Relaxed structures: AuBiOS

The amount of N in AuBiOS was varied, by putting it in place of one O atom in cells of 32 and 16 atoms. In each cell the atoms and the lattice relaxed.

N substituting for O in AuBiOS (Cmme), 12.5% N, relaxed in r2SCAN:
{"group": "F222", "cell": {"a": 11.246, "b": 11.419, "c": 18.56}, "sites": [["Au", "8j", 0.1248, 0.25, 0.25], ["Au", "8j", 0.1253, 0.25, 0.75], ["Au", "16k", 0.1248, 0.0013, 0.2502], ["Bi", "16k", 0.1198, 0.1217, 0.5648], ["Bi", "16k", 0.1261, 0.1246, 0.065], ["N", "4b", 0, 0, 0.5], ["O", "4a", 0, 0, 0], ["O", "8e", 0.2464, 0, 0], ["O", "8f", 0, 0.2465, 0], ["O", "8h", 0.25, 0.25, 0.0024], ["S", "16k", 0.1233, 0.1233, 0.8515], ["S", "16k", 0.1246, 0.1255, 0.3532]]}

N substituting for O in AuBiOS (Cmme), 12.5% N, relaxed in PBEsol:
{"group": "F222", "cell": {"a": 11.167, "b": 11.379, "c": 18.231}, "sites": [["Au", "8j", 0.1249, 0.25, 0.75], ["Au", "8j", 0.1252, 0.25, 0.25], ["Au", "16k", 0.1248, 0.0011, 0.7503], ["Bi", "16k", 0.1205, 0.1219, 0.0662], ["Bi", "16k", 0.1258, 0.1246, 0.5669], ["N", "4a", 0, 0, 0], ["O", "4b", 0, 0, 0.5], ["O", "8e", 0.2465, 0, 0.5], ["O", "8f", 0, 0.2465, 0.5], ["O", "8h", 0.25, 0.25, 0.5022], ["S", "16k", 0.1231, 0.1237, 0.3525], ["S", "16k", 0.1246, 0.1257, 0.854]]}

N substituting for O in AuBiOS (Cmme), 12.5% N, relaxed in HSE06:
{"group": "F222", "cell": {"a": 11.232, "b": 11.408, "c": 18.511}, "sites": [["Au", "8j", 0.1247, 0.25, 0.75], ["Au", "8j", 0.1253, 0.25, 0.25], ["Au", "16k", 0.1248, 0.0013, 0.7504], ["Bi", "16k", 0.1194, 0.1214, 0.0645], ["Bi", "16k", 0.1264, 0.1247, 0.5645], ["N", "4a", 0, 0, 0], ["O", "4b", 0, 0, 0.5], ["O", "8e", 0.2464, 0, 0.5], ["O", "8f", 0, 0.2468, 0.5], ["O", "8h", 0.25, 0.25, 0.5024], ["S", "16k", 0.1232, 0.1232, 0.3513], ["S", "16k", 0.1245, 0.1255, 0.8532]]}

N substituting for O in AuBiOS (Cmme), 25% N, relaxed in r2SCAN:
{"group": "I222", "cell": {"a": 5.604, "b": 5.757, "c": 18.719}, "sites": [["Au", "8k", 0.2497, 0.4971, 0.7499], ["Bi", "8k", 0.2425, 0.257, 0.9369], ["N", "2d", 0, 0.5, 0], ["O", "2a", 0, 0, 0], ["O", "2b", 0, 0.5, 0.5], ["O", "2c", 0, 0, 0.5], ["S", "8k", 0.2441, 0.2538, 0.15]]}

N substituting for O in AuBiOS (Cmme), 25% N, relaxed in PBEsol:
{"group": "I222", "cell": {"a": 5.569, "b": 5.731, "c": 18.336}, "sites": [["Au", "8k", 0.2497, 0.0031, 0.2499], ["Bi", "8k", 0.2429, 0.2434, 0.0649], ["N", "2a", 0, 0, 0], ["O", "2b", 0, 0.5, 0.5], ["O", "2c", 0, 0, 0.5], ["O", "2d", 0, 0.5, 0], ["S", "8k", 0.2451, 0.2468, 0.8514]]}

N substituting for O in AuBiOS (Cmme), 25% N, relaxed in HSE06:
{"group": "I222", "cell": {"a": 5.593, "b": 5.749, "c": 18.7}, "sites": [["Au", "8k", 0.2498, 0.4965, 0.7498], ["Bi", "8k", 0.2423, 0.2574, 0.9374], ["N", "2d", 0, 0.5, 0], ["O", "2a", 0, 0, 0], ["O", "2b", 0, 0.5, 0.5], ["O", "2c", 0, 0, 0.5], ["S", "8k", 0.2435, 0.2548, 0.1503]]}
